TiTaCu2Ge4 (P4mm)

The starting structure is a calculated one from the Open Quantum Materials Database.

Method
The geometry is from r2SCAN (our DFT code, 500 eV cutoff) under symmetry constraints. Values from PBEsol (our DFT code) and the machine-learned potential PET-OMat-S follow a separate relaxation.

Computing times, on virtual CPUs of a shared AMD EPYC server
Method | k-points | One run
r2SCAN (our DFT code) | 10×10×4 | 87 s on 1 CPU
PBEsol (our DFT code) | 10×10×4 | 53 s on 1 CPU
r2SCAN-L (VASP) | 10×10×4 | not given
TPSS (VASP) | 10×10×4 | not given
HSE06 (our DFT code) | 8×8×3 | 53 s on 4 CPUs
PET-OMat-S | n/a | under 1 s on 1 CPU
One run is the wall time to compute the 8-atom cell from scratch, at fixed geometry with those k-points, plus any analysis of its bands, orbitals and charges, which differs between methods.

The resistivity is only the part that phonons cause in a perfect, ordered crystal, by the Boltzmann equation with harmonic phonons and no thermal expansion. In tests, half of 74 compounds measured 1.1 to 2 times r2SCAN's value, or 1.2 to 2.1 times PBEsol's, in part from their defects. A quarter measured more, carbides often several times as much, and a few about a third less than was computed. Spin-orbit coupling is left out, and can matter with Ta: in tests with Ta, W, Re, Ir and Pt, leaving it out put the resistivity 4 to 36% low. The mean over directions is the inverse of the mean conductivity, and is near a polycrystal's value.

Structure
The crystal is tetragonal (P4mm). Its primitive cell in POSCAR format:
TiTaCu2Ge4
1.0
3.6624 0 0
0 3.6624 0
0 0 8.9038
Ti Cu Ge Ta
1 2 4 1
Direct
0 0 0.9997
0.5 0 0.7341
0 0.5 0.7341
0 0 0.5501
0.5 0.5 0.9188
0.5 0 0.2282
0 0.5 0.2282
0.5 0.5 0.4596

Properties
Property | Method and value
Formation energy (eV/atom) | r2SCAN gives −0.267, PBEsol gives −0.341, PET-OMat-S gives −0.247
Volume per atom (Å³) | r2SCAN gives 14.93, PBEsol gives 14.67, PET-OMat-S gives 15.27
Resistivity from phonons at 300 K (mean over directions), in μΩ cm | r2SCAN gives 18.2, PBEsol gives 17.1
Bulk modulus (GPa) | PBEsol gives 148, PET-OMat-S gives 127

It has no band gap in r2SCAN, and the states at the Fermi level are mainly Ti d, Ge p and Ta d. It has none in HSE06 either.

Stability
At 0 K, r2SCAN finds no imaginary vibration in a supercell of 256 atoms.